Relaxed structures: SrPdIn

In SrPdIn, a fraction x of the Pd atoms was replaced by Ni. Every composition used one cell of 12 atoms with 4 of these sites, and the atoms and the lattice relaxed.

SrPdIn (Pnma), relaxed in r2SCAN (VASP):
{"group": "Pnma", "cell": {"a": 7.623, "b": 4.587, "c": 8.568}, "sites": [["In", "4c", 0.1433, 0.25, 0.4365], ["Pd", "4c", 0.2217, 0.75, 0.6235], ["Sr", "4c", 0.0329, 0.25, 0.8214]]}

Sr4NiPd3In4 (Pm), relaxed in PBEsol (VASP):
{"group": "Pm", "cell": {"a": 7.5, "b": 4.512, "c": 8.418, "beta": 90.25}, "sites": [["In", "1a", 0.1369, 0, 0.4353], ["In", "1a", 0.6484, 0, 0.0717], ["In", "1b", 0.3564, 0.5, 0.9365], ["In", "1b", 0.8511, 0.5, 0.5556], ["Ni", "1a", 0.7858, 0, 0.3763], ["Pd", "1a", 0.2788, 0, 0.1242], ["Pd", "1b", 0.2203, 0.5, 0.6231], ["Pd", "1b", 0.7221, 0.5, 0.8764], ["Sr", "1a", 0.0294, 0, 0.8207], ["Sr", "1a", 0.5332, 0, 0.6776], ["Sr", "1b", 0.4694, 0.5, 0.3237], ["Sr", "1b", 0.9681, 0.5, 0.1788]]}

Sr2NiPdIn2 (Pmn21), relaxed in PBEsol (VASP):
{"group": "Pmn2_1", "cell": {"a": 4.488, "b": 7.466, "c": 8.358}, "sites": [["In", "2a", 0, 0.4018, 0.063], ["In", "2a", 0, 0.8863, 0.4355], ["Ni", "2a", 0, 0.5355, 0.3768], ["Pd", "2a", 0, 0.0299, 0.1237], ["Sr", "2a", 0, 0.2842, 0.6779], ["Sr", "2a", 0, 0.778, 0.8231]]}

Sr4Ni3PdIn4 (Pm), relaxed in PBEsol (VASP):
{"group": "Pm", "cell": {"a": 7.435, "b": 4.452, "c": 8.3, "beta": 90.31}, "sites": [["In", "1a", 0.3545, 0, 0.0637], ["In", "1a", 0.859, 0, 0.4275], ["In", "1b", 0.1513, 0.5, 0.5625], ["In", "1b", 0.642, 0.5, 0.9439], ["Ni", "1a", 0.2138, 0, 0.3761], ["Ni", "1a", 0.7126, 0, 0.1239], ["Ni", "1b", 0.2869, 0.5, 0.8771], ["Pd", "1b", 0.7797, 0.5, 0.624], ["Sr", "1a", 0.4682, 0, 0.679], ["Sr", "1a", 0.9706, 0, 0.8241], ["Sr", "1b", 0.0331, 0.5, 0.1753], ["Sr", "1b", 0.5283, 0.5, 0.3228]]}

SrNiIn (Pnma), relaxed in PBEsol (VASP):
{"group": "Pnma", "cell": {"a": 7.397, "b": 4.419, "c": 8.241}, "sites": [["In", "4c", 0.1451, 0.25, 0.4366], ["Ni", "4c", 0.2131, 0.75, 0.6238], ["Sr", "4c", 0.0306, 0.25, 0.8237]]}
